Relaxed structures: TiHfCN

In TiHfCN, every Ti atom was replaced by V, Zr or Nb. Each began in the structure of TiHfCN, and the atoms and the lattice relaxed within its symmetry.

TiHfCN (I-4m2), relaxed in WC (Quantum ESPRESSO):
{"group": "I-4m2", "cell": {"a": 4.43, "c": 8.88}, "sites": [["C", "2b", 0, 0, 0.5], ["C", "2d", 0, 0.5, 0.75], ["Hf", "4e", 0, 0, 0.2492], ["N", "2a", 0, 0, 0], ["N", "2c", 0, 0.5, 0.25], ["Ti", "4f", 0, 0.5, 0.5056]]}

TiHfCN (I-4m2), relaxed in mBEEF (VASP):
{"group": "I-4m2", "cell": {"a": 4.425, "c": 8.888}, "sites": [["C", "2b", 0, 0, 0.5], ["C", "2d", 0, 0.5, 0.75], ["Hf", "4e", 0, 0, 0.2502], ["N", "2a", 0, 0, 0], ["N", "2c", 0, 0.5, 0.25], ["Ti", "4f", 0, 0.5, 0.5073]]}

TiHfCN (I-4m2), relaxed in r2SCAN+SOC (our DFT code):
{"group": "I-4m2", "cell": {"a": 4.447, "c": 8.924}, "sites": [["C", "2b", 0, 0, 0.5], ["C", "2d", 0, 0.5, 0.75], ["Hf", "4e", 0, 0, 0.2499], ["N", "2a", 0, 0, 0], ["N", "2c", 0, 0.5, 0.25], ["Ti", "4f", 0, 0.5, 0.5067]]}

TiHfCN (I-4m2), relaxed in HSE06 (our DFT code):
{"group": "I-4m2", "cell": {"a": 4.436, "c": 8.904}, "sites": [["C", "2b", 0, 0, 0.5], ["C", "2d", 0, 0.5, 0.75], ["Hf", "4e", 0, 0, 0.2501], ["N", "2a", 0, 0, 0], ["N", "2c", 0, 0.5, 0.25], ["Ti", "4f", 0, 0.5, 0.5073]]}

TiHfCN (I-4m2), relaxed in HISS (our DFT code):
{"group": "I-4m2", "cell": {"a": 4.423, "c": 8.881}, "sites": [["C", "2b", 0, 0, 0.5], ["C", "2d", 0, 0.5, 0.75], ["Hf", "4e", 0, 0, 0.2505], ["N", "2a", 0, 0, 0], ["N", "2c", 0, 0.5, 0.25], ["Ti", "4f", 0, 0.5, 0.5078]]}

VHfCN (I-4m2), relaxed in r2SCAN+SOC (our DFT code):
{"group": "I-4m2", "cell": {"a": 4.388, "c": 8.817}, "sites": [["C", "2b", 0, 0, 0.5], ["C", "2d", 0, 0.5, 0.75], ["Hf", "4e", 0, 0, 0.2479], ["N", "2a", 0, 0, 0], ["N", "2c", 0, 0.5, 0.25], ["V", "4f", 0, 0.5, 0.5179]]}

VHfCN (I-4m2), relaxed in HSE06 (our DFT code):
{"group": "I-4m2", "cell": {"a": 4.374, "c": 8.802}, "sites": [["C", "2b", 0, 0, 0.5], ["C", "2d", 0, 0.5, 0.75], ["Hf", "4e", 0, 0, 0.2465], ["N", "2a", 0, 0, 0], ["N", "2c", 0, 0.5, 0.25], ["V", "4f", 0, 0.5, 0.5203]]}

VHfCN (I-4m2), relaxed in HISS (our DFT code):
{"group": "I-4m2", "cell": {"a": 4.372, "c": 8.892}, "sites": [["C", "2b", 0, 0, 0.5], ["C", "2d", 0, 0.5, 0.75], ["Hf", "4e", 0, 0, 0.2375], ["N", "2a", 0, 0, 0], ["N", "2c", 0, 0.5, 0.25], ["V", "4f", 0, 0.5, 0.5135]]}

ZrHfCN (I-4m2), relaxed in r2SCAN (our DFT code):
{"group": "I-4m2", "cell": {"a": 4.61, "c": 9.264}, "sites": [["C", "2b", 0, 0, 0.5], ["C", "2d", 0, 0.5, 0.75], ["Hf", "4e", 0, 0, 0.2528], ["N", "2a", 0, 0, 0], ["N", "2c", 0, 0.5, 0.25], ["Zr", "4f", 0, 0.5, 0.5026]]}

ZrHfCN (I-4m2), relaxed in WC (Quantum ESPRESSO):
{"group": "I-4m2", "cell": {"a": 4.588, "c": 9.215}, "sites": [["C", "2b", 0, 0, 0.5], ["C", "2d", 0, 0.5, 0.75], ["Hf", "4e", 0, 0, 0.2518], ["N", "2a", 0, 0, 0], ["N", "2c", 0, 0.5, 0.25], ["Zr", "4f", 0, 0.5, 0.502]]}

ZrHfCN (I-4m2), relaxed in mBEEF (VASP):
{"group": "I-4m2", "cell": {"a": 4.583, "c": 9.217}, "sites": [["C", "2b", 0, 0, 0.5], ["C", "2d", 0, 0.5, 0.75], ["Hf", "4e", 0, 0, 0.2534], ["N", "2a", 0, 0, 0], ["N", "2c", 0, 0.5, 0.25], ["Zr", "4f", 0, 0.5, 0.503]]}

ZrHfCN (I-4m2), relaxed in r2SCAN+SOC (our DFT code):
{"group": "I-4m2", "cell": {"a": 4.609, "c": 9.262}, "sites": [["C", "2b", 0, 0, 0.5], ["C", "2d", 0, 0.5, 0.75], ["Hf", "4e", 0, 0, 0.2528], ["N", "2a", 0, 0, 0], ["N", "2c", 0, 0.5, 0.25], ["Zr", "4f", 0, 0.5, 0.5026]]}

ZrHfCN (I-4m2), relaxed in HSE06 (our DFT code):
{"group": "I-4m2", "cell": {"a": 4.597, "c": 9.242}, "sites": [["C", "2b", 0, 0, 0.5], ["C", "2d", 0, 0.5, 0.75], ["Hf", "4e", 0, 0, 0.2528], ["N", "2a", 0, 0, 0], ["N", "2c", 0, 0.5, 0.25], ["Zr", "4f", 0, 0.5, 0.5028]]}

ZrHfCN (I-4m2), relaxed in HISS (our DFT code):
{"group": "I-4m2", "cell": {"a": 4.589, "c": 9.226}, "sites": [["C", "2b", 0, 0, 0.5], ["C", "2d", 0, 0.5, 0.75], ["Hf", "4e", 0, 0, 0.2532], ["N", "2a", 0, 0, 0], ["N", "2c", 0, 0.5, 0.25], ["Zr", "4f", 0, 0.5, 0.503]]}

NbHfCN (I-4m2), relaxed in PBEsol (our DFT code):
{"group": "I-4m2", "cell": {"a": 4.481, "c": 9.013}, "sites": [["C", "2b", 0, 0, 0.5], ["C", "2d", 0, 0.5, 0.75], ["Hf", "4e", 0, 0, 0.2508], ["N", "2a", 0, 0, 0], ["N", "2c", 0, 0.5, 0.25], ["Nb", "4f", 0, 0.5, 0.5118]]}

NbHfCN (I-4m2), relaxed in r2SCAN+SOC (our DFT code):
{"group": "I-4m2", "cell": {"a": 4.508, "c": 9.083}, "sites": [["C", "2b", 0, 0, 0.5], ["C", "2d", 0, 0.5, 0.75], ["Hf", "4e", 0, 0, 0.2514], ["N", "2a", 0, 0, 0], ["N", "2c", 0, 0.5, 0.25], ["Nb", "4f", 0, 0.5, 0.5141]]}

NbHfCN (I-4m2), relaxed in HSE06 (our DFT code):
{"group": "I-4m2", "cell": {"a": 4.493, "c": 9.058}, "sites": [["C", "2b", 0, 0, 0.5], ["C", "2d", 0, 0.5, 0.75], ["Hf", "4e", 0, 0, 0.251], ["N", "2a", 0, 0, 0], ["N", "2c", 0, 0.5, 0.25], ["Nb", "4f", 0, 0.5, 0.515]]}

NbHfCN (I-4m2), relaxed in HISS (our DFT code):
{"group": "I-4m2", "cell": {"a": 4.482, "c": 9.033}, "sites": [["C", "2b", 0, 0, 0.5], ["C", "2d", 0, 0.5, 0.75], ["Hf", "4e", 0, 0, 0.2514], ["N", "2a", 0, 0, 0], ["N", "2c", 0, 0.5, 0.25], ["Nb", "4f", 0, 0.5, 0.5155]]}

VHfCN (I-4m2), held on the lattice of TiHfCN, relaxed in r2SCAN+SOC (our DFT code):
{"group": "I-4m2", "cell": {"a": 4.447, "c": 8.924}, "sites": [["C", "2b", 0, 0, 0.5], ["C", "2d", 0, 0.5, 0.75], ["Hf", "4e", 0, 0, 0.2479], ["N", "2a", 0, 0, 0], ["N", "2c", 0, 0.5, 0.25], ["V", "4f", 0, 0.5, 0.5194]]}

VHfCN (I-4m2), held on the lattice of TiHfCN, relaxed in HSE06 (our DFT code):
{"group": "I-4m2", "cell": {"a": 4.436, "c": 8.904}, "sites": [["C", "2b", 0, 0, 0.5], ["C", "2d", 0, 0.5, 0.75], ["Hf", "4e", 0, 0, 0.2461], ["N", "2a", 0, 0, 0], ["N", "2c", 0, 0.5, 0.25], ["V", "4f", 0, 0.5, 0.522]]}

VHfCN (I-4m2), held on the lattice of TiHfCN, relaxed in HISS (our DFT code):
{"group": "I-4m2", "cell": {"a": 4.423, "c": 8.881}, "sites": [["C", "2b", 0, 0, 0.5], ["C", "2d", 0, 0.5, 0.75], ["Hf", "4e", 0, 0, 0.2379], ["N", "2a", 0, 0, 0], ["N", "2c", 0, 0.5, 0.25], ["V", "4f", 0, 0.5, 0.5128]]}
